Computed properties of YRhBC (P4/nmm)

This crystal was built from YCuBC (P4/nmm) by replacing Cu by Rh.

Method
We optimised the atoms and lattice with plane-wave r2SCAN, keeping the symmetry. For comparison we relaxed it with the hybrid HSE06 and PBEsol.

Computing times, on virtual CPUs of a shared Intel Xeon server
Method | k-points | One run
r2SCAN | 11×11×5 | 50 s on 1 CPU
PBEsol | 11×11×5 | 36 s on 1 CPU
r2SCAN+SOC | 11×11×5 | 2.2 min on 1 CPU
HSE06 | 9×9×4 | 98 s on 4 CPUs
One run is the wall time to compute the 8-atom cell from scratch, at fixed geometry with those k-points, plus any analysis of its bands, orbitals and charges, which differs between methods.

The formation energy's elemental references include diamond-cubic C. The resistivity is only the part that phonons cause in a perfect, ordered crystal, by the Boltzmann equation with harmonic phonons and no thermal expansion. In tests, half of 74 compounds measured 1.1 to 2 times r2SCAN's value, or 1.2 to 2.1 times PBEsol's, in part from their defects. A quarter measured more, carbides often several times as much, and a few about a third less than was computed. The mean over directions is the inverse of the mean conductivity, and is near a polycrystal's value. HSE06 tends to make a metal's bands too wide and its moments too large, so a GGA is often nearer to measurement.

Structure
The crystal is tetragonal (P4/nmm). Its primitive cell in POSCAR format:
YRhBC
1.0
3.6954 0 0
0 3.6954 0
0 0 7.7509
B C Rh Y
2 2 2 2
Direct
0.5 0 0.8407
0 0.5 0.1593
0.5 0 0.6483
0 0.5 0.3517
0 0 0
0.5 0.5 0
0.5 0 0.3379
0 0.5 0.662

Stability
At 0 K, r2SCAN finds no imaginary vibration in a supercell of 256 atoms.

Properties
Property | r2SCAN | HSE06 | PBEsol
Formation energy (eV/atom) | −0.669 | −0.641 | −0.561
Volume per atom (Å³) | 13.23 | 13.13 | 12.95
Resistivity from phonons at 300 K (mean over directions), in μΩ cm | 14.5 | n/a | 13.6
Bulk modulus (GPa) | n/a | 179 | 183

It has no band gap in r2SCAN. It has none in HSE06 either.